Relaxed structures: PtTe

A uniaxial stress strained PtTe along [1-100]. Positive strain is tensile. The atoms and the rest of the lattice relaxed, so that the only stress is the imposed one.

PtTe (R-3m), relaxed in rev-vdW-DF2 (CP2K):
{"group": "R-3m", "cell": {"a": 4.015, "c": 20.633}, "sites": [["Pt", "6c", 0, 0, 0.1318], ["Te", "6c", 0, 0, 0.4024]]}

PtTe (R-3m), -2.4% uniaxial strain along [1-100], relaxed in r2SCAN+D3(BJ) (our DFT code):
{"group": "C2/m", "cell": {"a": 6.688, "b": 4.004, "c": 7.183, "beta": 109.23}, "sites": [["Pt", "4i", 0.1302, 0, 0.3896], ["Te", "4i", 0.0958, 0.5, 0.795]]}

PtTe (R-3m), -2.4% uniaxial strain along [1-100], relaxed in rVV10 (our DFT code):
{"group": "C2/m", "cell": {"a": 6.828, "b": 4.08, "c": 7.378, "beta": 109.0}, "sites": [["Pt", "4i", 0.1301, 0, 0.3898], ["Te", "4i", 0.096, 0.5, 0.795]]}

PtTe (R-3m), -2.4% uniaxial strain along [1-100], relaxed in HSE06+D3(BJ) (our DFT code):
{"group": "C2/m", "cell": {"a": 6.636, "b": 3.974, "c": 6.828, "beta": 109.87}, "sites": [["Pt", "4i", 0.1296, 0, 0.3866], ["Te", "4i", 0.0978, 0.5, 0.8048]]}

PtTe (R-3m), -2.4% uniaxial strain along [1-100], relaxed in rev-vdW-DF2 (CP2K):
{"group": "C2/m", "cell": {"a": 6.788, "b": 4.057, "c": 7.343, "beta": 109.07}, "sites": [["Pt", "4i", 0.1319, 0, 0.3952], ["Te", "4i", 0.0958, 0.5, 0.7936]]}

PtTe (R-3m), -1.2% uniaxial strain along [1-100], relaxed in r2SCAN+D3(BJ) (our DFT code):
{"group": "C2/m", "cell": {"a": 6.77, "b": 3.98, "c": 7.147, "beta": 108.94}, "sites": [["Pt", "4i", 0.1301, 0, 0.3896], ["Te", "4i", 0.0967, 0.5, 0.7945]]}

PtTe (R-3m), -1.2% uniaxial strain along [1-100], relaxed in rVV10 (our DFT code):
{"group": "C2/m", "cell": {"a": 6.911, "b": 4.06, "c": 7.337, "beta": 108.79}, "sites": [["Pt", "4i", 0.1301, 0, 0.3898], ["Te", "4i", 0.0969, 0.5, 0.7946]]}

PtTe (R-3m), -1.2% uniaxial strain along [1-100], relaxed in HSE06+D3(BJ) (our DFT code):
{"group": "C2/m", "cell": {"a": 6.717, "b": 3.951, "c": 6.79, "beta": 109.7}, "sites": [["Pt", "4i", 0.1294, 0, 0.3867], ["Te", "4i", 0.0992, 0.5, 0.8044]]}

PtTe (R-3m), -1.2% uniaxial strain along [1-100], relaxed in rev-vdW-DF2 (CP2K):
{"group": "C2/m", "cell": {"a": 6.871, "b": 4.036, "c": 7.298, "beta": 108.8}, "sites": [["Pt", "4i", 0.132, 0, 0.3953], ["Te", "4i", 0.0965, 0.5, 0.7933]]}

PtTe (R-3m), +1.2% uniaxial strain along [1-100], relaxed in r2SCAN+D3(BJ) (our DFT code):
{"group": "C2/m", "cell": {"a": 6.934, "b": 3.934, "c": 7.075, "beta": 108.61}, "sites": [["Pt", "4i", 0.1295, 0, 0.3897], ["Te", "4i", 0.0996, 0.5, 0.7937]]}

PtTe (R-3m), +1.2% uniaxial strain along [1-100], relaxed in rVV10 (our DFT code):
{"group": "C2/m", "cell": {"a": 7.079, "b": 4.018, "c": 7.26, "beta": 108.54}, "sites": [["Pt", "4i", 0.1296, 0, 0.3898], ["Te", "4i", 0.0995, 0.5, 0.7937]]}

PtTe (R-3m), +1.2% uniaxial strain along [1-100], relaxed in HSE06+D3(BJ) (our DFT code):
{"group": "C2/m", "cell": {"a": 6.88, "b": 3.9, "c": 6.737, "beta": 109.54}, "sites": [["Pt", "4i", 0.1283, 0, 0.387], ["Te", "4i", 0.1037, 0.5, 0.8033]]}

PtTe (R-3m), +1.2% uniaxial strain along [1-100], relaxed in rev-vdW-DF2 (CP2K):
{"group": "C2/m", "cell": {"a": 7.037, "b": 3.994, "c": 7.218, "beta": 108.45}, "sites": [["Pt", "4i", 0.1317, 0, 0.3954], ["Te", "4i", 0.0986, 0.5, 0.7925]]}

PtTe (R-3m), +2.4% uniaxial strain along [1-100], relaxed in r2SCAN+D3(BJ) (our DFT code):
{"group": "C2/m", "cell": {"a": 7.016, "b": 3.914, "c": 7.039, "beta": 108.55}, "sites": [["Pt", "4i", 0.1292, 0, 0.3897], ["Te", "4i", 0.1013, 0.5, 0.7933]]}

PtTe (R-3m), +2.4% uniaxial strain along [1-100], relaxed in rVV10 (our DFT code):
{"group": "C2/m", "cell": {"a": 7.163, "b": 3.998, "c": 7.223, "beta": 108.49}, "sites": [["Pt", "4i", 0.1293, 0, 0.3898], ["Te", "4i", 0.101, 0.5, 0.7933]]}

PtTe (R-3m), +2.4% uniaxial strain along [1-100], relaxed in HSE06+D3(BJ) (our DFT code):
{"group": "C2/m", "cell": {"a": 6.962, "b": 3.877, "c": 6.71, "beta": 109.47}, "sites": [["Pt", "4i", 0.1278, 0, 0.3872], ["Te", "4i", 0.1056, 0.5, 0.8024]]}

PtTe (R-3m), +2.4% uniaxial strain along [1-100], relaxed in rev-vdW-DF2 (CP2K):
{"group": "C2/m", "cell": {"a": 7.121, "b": 3.974, "c": 7.181, "beta": 108.35}, "sites": [["Pt", "4i", 0.1314, 0, 0.3954], ["Te", "4i", 0.1, 0.5, 0.7921]]}

PtTe (R-3m), +2.4% uniaxial strain along [1-100], other dimensions held, relaxed in r2SCAN+D3(BJ) (our DFT code):
{"group": "C2/m", "cell": {"a": 7.017, "b": 3.956, "c": 7.129, "beta": 109.15}, "sites": [["Pt", "4i", 0.1288, 0, 0.3908], ["Te", "4i", 0.1016, 0.5, 0.7894]]}

PtTe (R-3m), +2.4% uniaxial strain along [1-100], other dimensions held, relaxed in rVV10 (our DFT code):
{"group": "C2/m", "cell": {"a": 7.163, "b": 4.039, "c": 7.316, "beta": 109.05}, "sites": [["Pt", "4i", 0.1289, 0, 0.3908], ["Te", "4i", 0.1014, 0.5, 0.7898]]}

PtTe (R-3m), +2.4% uniaxial strain along [1-100], other dimensions held, relaxed in HSE06+D3(BJ) (our DFT code):
{"group": "C2/m", "cell": {"a": 6.962, "b": 3.925, "c": 6.78, "beta": 110.02}, "sites": [["Pt", "4i", 0.1277, 0, 0.3881], ["Te", "4i", 0.1053, 0.5, 0.7991]]}

PtTe (R-3m), +2.4% uniaxial strain along [1-100], other dimensions held, relaxed in rev-vdW-DF2 (CP2K):
{"group": "C2/m", "cell": {"a": 7.121, "b": 4.015, "c": 7.277, "beta": 109.04}, "sites": [["Pt", "4i", 0.1309, 0, 0.3965], ["Te", "4i", 0.1009, 0.5, 0.7884]]}
